Relaxed structures: Ca2Pd6Sb

Films of Ca2Pd6Sb were cut with (001), (100) or (110) faces. Each has the bulk's composition, and bare surfaces. Indices refer to the conventional cell of the ordered crystal (C2/m). The in-plane lattice was held at the bulk's, and all atoms relaxed.

Ca2Pd6Sb (C2/m), relaxed in PBEsol:
{"group": "C2/m", "cell": {"a": 9.786, "b": 5.646, "c": 6.254, "beta": 104.36}, "sites": [["Ca", "4i", 0.1418, 0.5, 0.8362], ["Pd", "4i", 0.1198, 0, 0.6807], ["Pd", "8j", 0.1385, 0.2612, 0.3221], ["Sb", "2a", 0, 0, 0]]}

The (001) surface of Ca2Pd6Sb (C2/m), 12.1 Å film, relaxed in r2SCAN:
18
Lattice="5.6835 0 0 -2.8418 4.9461 0 0 0 22.9308" pbc="T T F"
Pd 1.48 2.422 6.525
Pd 4.204 2.422 6.525
Pd 2.842 4.786 6.568
Ca 0 4.863 7.491
Sb 0 1.594 8.437
Ca 2.842 3.228 9.363
Pd 1.488 0.698 10.366
Pd 4.196 0.698 10.366
Pd 0 3.267 10.373
Pd 0 1.45 12.558
Pd -1.488 4.02 12.565
Pd 1.488 4.02 12.565
Ca 2.842 1.489 13.568
Sb 0 3.123 14.494
Ca 2.842 4.8 15.44
Pd 1.48 2.295 16.406
Pd 4.204 2.295 16.406
Pd 0 4.878 16.363

The (001) surface of Ca2Pd6Sb (C2/m), 12.1 Å film, relaxed in PBEsol:
18
Lattice="5.646 0 0 -2.823 4.8931 0 0 0 22.9308" pbc="T T F"
Pd 1.471 2.394 6.555
Pd 4.175 2.394 6.555
Pd 2.823 4.736 6.59
Ca 0 4.81 7.522
Sb 0 1.572 8.458
Ca 2.823 3.197 9.38
Pd 1.481 0.699 10.383
Pd 4.165 0.699 10.383
Pd 0 3.233 10.385
Pd 0 1.434 12.546
Pd -1.481 3.968 12.548
Pd 1.481 3.968 12.548
Ca 2.823 1.47 13.551
Sb 0 3.094 14.473
Ca 2.823 4.75 15.409
Pd 0 4.824 16.341
Pd 1.471 2.273 16.376
Pd 4.175 2.273 16.376

The (100) surface of Ca2Pd6Sb (C2/m), 9.5 Å film, relaxed in r2SCAN:
18
Lattice="6.3002 0 0 0 5.6835 0 0 0 20.4419" pbc="T T F"
Ca 6.028 0 6.485
Pd 2.921 1.325 6.566
Pd 2.921 4.359 6.566
Pd 5.116 2.842 6.861
Sb 1.207 2.842 7.716
Pd 3.463 2.842 9.037
Pd 5.853 1.362 9.141
Pd 5.853 4.322 9.141
Ca 2.613 0 9.179
Pd 4.16 1.48 11.3
Ca 1.101 2.842 11.263
Pd 4.16 4.203 11.3
Pd 0.25 0 11.405
Sb 2.507 0 12.725
Pd 4.897 0 13.581
Pd 0.792 1.517 13.876
Pd 0.792 4.166 13.876
Ca 3.985 2.842 13.956

The (100) surface of Ca2Pd6Sb (C2/m), 9.5 Å film, relaxed in PBEsol:
18
Lattice="6.2541 0 0 0 5.646 0 0 0 20.4419" pbc="T T F"
Ca 5.993 0 6.508
Pd 2.932 1.314 6.625
Pd 2.932 4.332 6.625
Pd 5.098 2.823 6.883
Sb 1.21 2.823 7.747
Pd 3.454 2.823 9.049
Pd 5.8 1.349 9.142
Pd 5.8 4.297 9.142
Ca 2.596 0 9.206
Ca 1.09 2.823 11.236
Pd 4.141 1.474 11.3
Pd 4.141 4.172 11.3
Pd 0.232 0 11.393
Sb 2.476 0 12.695
Pd 4.843 0 13.559
Pd 0.754 1.509 13.817
Pd 0.754 4.137 13.817
Ca 3.947 2.823 13.934

The (110) surface of Ca2Pd6Sb (C2/m), 9.7 Å film, relaxed in r2SCAN:
18
Lattice="6.3002 0.0049 0 -1.2334 5.5694 0 0 0 21.7418" pbc="T T F"
Pd 1.816 3.459 6.601
Ca 1.253 0.271 6.784
Pd 4.664 1.002 7.841
Pd 4.061 3.938 7.906
Sb 0.026 2.905 8.35
Pd 2.326 1.925 8.991
Pd 1.707 4.838 9.026
Ca 4.918 5.545 10.208
Pd 4.648 2.529 10.372
Pd 2.893 0.648 11.369
Ca 1.389 3.201 11.534
Pd 4.6 3.909 12.715
Pd 5.214 1.252 12.75
Sb 1.214 0.267 13.392
Pd 2.246 4.808 13.836
Pd 2.877 2.175 13.901
Ca -0.013 2.901 14.958
Pd 4.491 5.288 15.14

The (110) surface of Ca2Pd6Sb (C2/m), 9.7 Å film, relaxed in PBEsol:
18
Lattice="6.2541 0.0085 0 -1.2212 5.5154 0 0 0 21.7418" pbc="T T F"
Pd 1.812 3.426 6.645
Ca 1.258 0.267 6.808
Pd 4.622 0.989 7.852
Pd 4.036 3.896 7.929
Sb 0.029 2.869 8.383
Pd 2.319 1.904 9.004
Pd 1.71 4.786 9.048
Ca 4.886 5.498 10.206
Pd 4.603 2.51 10.377
Pd 2.884 0.64 11.365
Ca 1.379 3.169 11.535
Pd 5.168 1.247 12.737
Pd 4.555 3.88 12.694
Sb 1.204 0.274 13.359
Pd 2.23 4.77 13.812
Pd 2.865 2.161 13.89
Ca -0.026 2.875 14.933
Pd 4.454 5.24 15.097
